Relaxed structures: WVSe2Te2

In WVSe2Te2, one Se atom in 8 was replaced by S or Sb. All runs used one cell of 24 atoms, in which the atoms and the lattice relaxed.

S substituting for Se in WVSe2Te2 (P-6m2), 1 in 8, spin-polarized, relaxed in rVV10:
{"group": "P3m1", "cell": {"a": 6.929, "c": 13.629}, "sites": [["S", "1b", "1/3", "2/3", 0.3889], ["Se", "1b", "1/3", "2/3", 0.623], ["Se", "3d", 0.3336, 0.1668, 0.3769], ["Se", "3d", 0.3341, 0.167, 0.6194], ["Te", "1a", 0, 0, 0.1335], ["Te", "1a", 0, 0, 0.8672], ["Te", "3d", 0.0005, 0.5003, 0.1339], ["Te", "3d", 0.5001, 0.0002, 0.8671], ["V", "1b", "1/3", "2/3", 0.0001], ["V", "3d", 0.3336, 0.1668, 0.0006], ["W", "1a", 0, 0, 0.4984], ["W", "3d", 0.0052, 0.5026, 0.4984]]}

Sb substituting for Se in WVSe2Te2 (P-6m2), 1 in 8, spin-polarized, relaxed in rVV10:
{"group": "P3m1", "cell": {"a": 7.026, "c": 13.444}, "sites": [["Sb", "1b", "1/3", "2/3", 0.3628], ["Se", "1b", "1/3", "2/3", 0.6193], ["Se", "3d", 0.3303, 0.1652, 0.6246], ["Se", "3d", 0.3343, 0.1671, 0.3805], ["Te", "1a", 0, 0, 0.1333], ["Te", "1a", 0, 0, 0.8659], ["Te", "3d", 0.0003, 0.5001, 0.8659], ["Te", "3d", 0.0004, 0.5002, 0.1327], ["V", "1b", "1/3", "2/3", 0.9997], ["V", "3d", 0.3332, 0.1666, 0.9993], ["W", "1a", 0, 0, 0.5018], ["W", "3d", 0.5034, 0.0067, 0.5028]]}

Sb substituting for Se in WVSe2Te2 (P-6m2), 1 in 8, spin-polarized, relaxed in r2SCAN+rVV10:
{"group": "P3m1", "cell": {"a": 6.92, "c": 13.398}, "sites": [["Sb", "1b", "1/3", "2/3", 0.3645], ["Se", "1b", "1/3", "2/3", 0.617], ["Se", "3d", 0.3302, 0.1651, 0.6221], ["Se", "3d", 0.3342, 0.1671, 0.3817], ["Te", "1a", 0, 0, 0.1327], ["Te", "1a", 0, 0, 0.8676], ["Te", "3d", 0.0001, 0.5001, 0.1323], ["Te", "3d", 0.0003, 0.5002, 0.8676], ["V", "1b", "1/3", "2/3", 0.0005], ["V", "3d", 0.3332, 0.1666, 0.9999], ["W", "1a", 0, 0, 0.5009], ["W", "3d", 0.5034, 0.0067, 0.502]]}
